Relaxed structures: Ti3IrSi4

Biaxial strain was applied to Ti3IrSi4 in the (001) plane. Positive strain is tensile. Indices refer to the conventional cell of the ordered crystal (Pm). The atoms and the rest of the lattice relaxed, so that the only stress is the imposed one.

Ti3IrSi4 (Pm), -1.6% biaxial strain in the (001) plane, relaxed in r2SCAN (VASP):
{"group": "Pm", "cell": {"a": 4.837, "b": 3.7, "c": 6.354, "beta": 91.55}, "sites": [["Ir", "1b", 0.3758, 0.5, 0.6717], ["Si", "1a", 0.156, 0, 0.4698], ["Si", "1a", 0.3541, 0, 0.9436], ["Si", "1b", 0.6403, 0.5, 0.0419], ["Si", "1b", 0.852, 0.5, 0.551], ["Ti", "1a", 0.6388, 0, 0.3168], ["Ti", "1a", 0.8604, 0, 0.8233], ["Ti", "1b", 0.1227, 0.5, 0.1818]]}

Ti3IrSi4 (Pm), -1.6% biaxial strain in the (001) plane, relaxed in PBEsol (VASP):
{"group": "Pm", "cell": {"a": 4.819, "b": 3.705, "c": 6.265, "beta": 91.43}, "sites": [["Ir", "1b", 0.3737, 0.5, 0.6737], ["Si", "1a", 0.1558, 0, 0.4679], ["Si", "1a", 0.3533, 0, 0.9445], ["Si", "1b", 0.6429, 0.5, 0.0435], ["Si", "1b", 0.8501, 0.5, 0.5497], ["Ti", "1a", 0.6386, 0, 0.3181], ["Ti", "1a", 0.8601, 0, 0.8231], ["Ti", "1b", 0.1253, 0.5, 0.1795]]}

Ti3IrSi4 (Pm), -0.8% biaxial strain in the (001) plane, relaxed in r2SCAN (VASP):
{"group": "Pm", "cell": {"a": 4.876, "b": 3.73, "c": 6.284, "beta": 91.58}, "sites": [["Ir", "1b", 0.3754, 0.5, 0.6727], ["Si", "1a", 0.1555, 0, 0.4687], ["Si", "1a", 0.3552, 0, 0.9423], ["Si", "1b", 0.639, 0.5, 0.0428], ["Si", "1b", 0.8519, 0.5, 0.5519], ["Ti", "1a", 0.6393, 0, 0.3195], ["Ti", "1a", 0.8607, 0, 0.8245], ["Ti", "1b", 0.123, 0.5, 0.1778]]}

Ti3IrSi4 (Pm), -0.8% biaxial strain in the (001) plane, relaxed in PBEsol (VASP):
{"group": "Pm", "cell": {"a": 4.859, "b": 3.735, "c": 6.199, "beta": 91.5}, "sites": [["Ir", "1b", 0.3735, 0.5, 0.6737], ["Si", "1a", 0.1553, 0, 0.4669], ["Si", "1a", 0.3543, 0, 0.9431], ["Si", "1b", 0.6418, 0.5, 0.0445], ["Si", "1b", 0.8502, 0.5, 0.5507], ["Ti", "1a", 0.639, 0, 0.3206], ["Ti", "1a", 0.8601, 0, 0.8244], ["Ti", "1b", 0.1258, 0.5, 0.1762]]}

Ti3IrSi4 (Pm), +0.8% biaxial strain in the (001) plane, relaxed in r2SCAN (VASP):
{"group": "Pm", "cell": {"a": 4.955, "b": 3.79, "c": 6.166, "beta": 91.8}, "sites": [["Ir", "1b", 0.3747, 0.5, 0.6724], ["Si", "1a", 0.1549, 0, 0.4677], ["Si", "1a", 0.3564, 0, 0.9394], ["Si", "1b", 0.6376, 0.5, 0.0438], ["Si", "1b", 0.8514, 0.5, 0.5534], ["Ti", "1a", 0.6402, 0, 0.3236], ["Ti", "1a", 0.8603, 0, 0.8266], ["Ti", "1b", 0.1245, 0.5, 0.1731]]}

Ti3IrSi4 (Pm), +0.8% biaxial strain in the (001) plane, relaxed in PBEsol (VASP):
{"group": "Pm", "cell": {"a": 4.937, "b": 3.795, "c": 6.08, "beta": 91.73}, "sites": [["Ir", "1b", 0.3729, 0.5, 0.6724], ["Si", "1a", 0.1547, 0, 0.4659], ["Si", "1a", 0.3553, 0, 0.9401], ["Si", "1b", 0.6406, 0.5, 0.0458], ["Si", "1b", 0.8498, 0.5, 0.5524], ["Ti", "1a", 0.6397, 0, 0.3247], ["Ti", "1a", 0.8595, 0, 0.8267], ["Ti", "1b", 0.1275, 0.5, 0.1719]]}

Ti3IrSi4 (Pm), +1.6% biaxial strain in the (001) plane, relaxed in r2SCAN (VASP):
{"group": "Pm", "cell": {"a": 4.994, "b": 3.82, "c": 6.113, "beta": 91.94}, "sites": [["Ir", "1b", 0.3744, 0.5, 0.672], ["Si", "1a", 0.1549, 0, 0.4676], ["Si", "1a", 0.3566, 0, 0.9379], ["Si", "1b", 0.6372, 0.5, 0.0441], ["Si", "1b", 0.8508, 0.5, 0.5541], ["Ti", "1a", 0.6406, 0, 0.3251], ["Ti", "1a", 0.86, 0, 0.8275], ["Ti", "1b", 0.1256, 0.5, 0.1716]]}

Ti3IrSi4 (Pm), +1.6% biaxial strain in the (001) plane, relaxed in PBEsol (VASP):
{"group": "Pm", "cell": {"a": 4.976, "b": 3.825, "c": 6.026, "beta": 91.87}, "sites": [["Ir", "1b", 0.3725, 0.5, 0.6717], ["Si", "1a", 0.1546, 0, 0.4658], ["Si", "1a", 0.3555, 0, 0.9386], ["Si", "1b", 0.6403, 0.5, 0.0463], ["Si", "1b", 0.8493, 0.5, 0.5531], ["Ti", "1a", 0.6402, 0, 0.3264], ["Ti", "1a", 0.859, 0, 0.8278], ["Ti", "1b", 0.1286, 0.5, 0.1705]]}

Ti3IrSi4 (Pm), +1.6% biaxial strain in the (001) plane, other dimensions held, relaxed in r2SCAN (VASP):
{"group": "Pm", "cell": {"a": 4.994, "b": 3.82, "c": 6.22, "beta": 91.68}, "sites": [["Ir", "1b", 0.3753, 0.5, 0.6731], ["Si", "1a", 0.1562, 0, 0.4688], ["Si", "1a", 0.3565, 0, 0.9379], ["Si", "1b", 0.6366, 0.5, 0.0434], ["Si", "1b", 0.8506, 0.5, 0.5539], ["Ti", "1a", 0.641, 0, 0.3233], ["Ti", "1a", 0.8602, 0, 0.8264], ["Ti", "1b", 0.1236, 0.5, 0.1731]]}

Ti3IrSi4 (Pm), +1.6% biaxial strain in the (001) plane, other dimensions held, relaxed in PBEsol (VASP):
{"group": "Pm", "cell": {"a": 4.976, "b": 3.825, "c": 6.137, "beta": 91.62}, "sites": [["Ir", "1b", 0.3736, 0.5, 0.6729], ["Si", "1a", 0.1559, 0, 0.4673], ["Si", "1a", 0.3553, 0, 0.9386], ["Si", "1b", 0.6398, 0.5, 0.0453], ["Si", "1b", 0.8491, 0.5, 0.5528], ["Ti", "1a", 0.6406, 0, 0.3243], ["Ti", "1a", 0.8592, 0, 0.8264], ["Ti", "1b", 0.1266, 0.5, 0.1723]]}
